Relaxed structures: Ca2N

Films of Ca2N with (11-20) faces were cut to different thicknesses. Each has the bulk's composition, and bare surfaces. The in-plane lattice was held at the bulk's, and all atoms relaxed.

Ca2N (R-3m), relaxed in r2SCAN (VASP):
{"group": "R-3m", "cell": {"a": 3.601, "c": 19.308}, "sites": [["Ca", "6c", 0, 0, 0.2686], ["N", "3a", 0, 0, 0]]}

The (11-20) surface of Ca2N (R-3m), 3.6 Å film, relaxed in r2SCAN (VASP):
6
Lattice="6.7703 0.0048 0 -1.9197 5.9346 0 0 0 14.7785" pbc="T T F"
Ca 0.702 1.844 6.445
Ca 4.149 4.095 6.445
N 0 0 7.417
N -0.96 2.967 7.361
Ca 5.109 1.128 8.333
Ca -0.258 4.812 8.333

The (11-20) surface of Ca2N (R-3m), 5.3 Å film, relaxed in r2SCAN (VASP):
9
Lattice="6.7703 0.0048 0 -1.9197 5.9346 0 0 0 16.557" pbc="T T F"
Ca 0.743 1.6 6.53
Ca 4.108 4.339 6.53
N -0.96 2.967 6.717
N 0 0 8.279
Ca 4.878 1.534 8.279
Ca -0.027 4.406 8.279
N -0.96 2.967 9.84
Ca 0.743 1.6 10.028
Ca 4.108 4.339 10.028

The (11-20) surface of Ca2N (R-3m), 7.1 Å film, relaxed in r2SCAN (VASP):
12
Lattice="6.7703 0.0048 0 -1.9197 5.9346 0 0 0 18.3356" pbc="T T F"
Ca 0.715 1.619 6.466
Ca 4.135 4.32 6.466
N -0.96 2.967 6.879
N 0 0 8.032
Ca 4.922 1.516 8.349
Ca -0.072 4.423 8.349
Ca 0.888 1.456 9.986
Ca 3.963 4.483 9.986
N -0.96 2.967 10.303
N 0 0 11.456
Ca 5.095 1.353 11.87
Ca -0.244 4.587 11.87

The (11-20) surface of Ca2N (R-3m), 8.9 Å film, relaxed in r2SCAN (VASP):
15
Lattice="6.7703 0.0048 0 -1.9197 5.9346 0 0 0 20.1141" pbc="T T F"
Ca 0.75 1.598 6.5
Ca 4.101 4.341 6.5
N -0.96 2.967 6.728
N 0 0 8.156
Ca 4.902 1.564 8.269
Ca -0.051 4.376 8.269
Ca 0.84 1.41 10.057
N -0.96 2.967 10.057
Ca 4.011 4.53 10.057
Ca 4.902 1.564 11.845
Ca -0.051 4.376 11.845
N 0 0 11.958
N -0.96 2.967 13.386
Ca 0.75 1.598 13.614
Ca 4.101 4.341 13.614
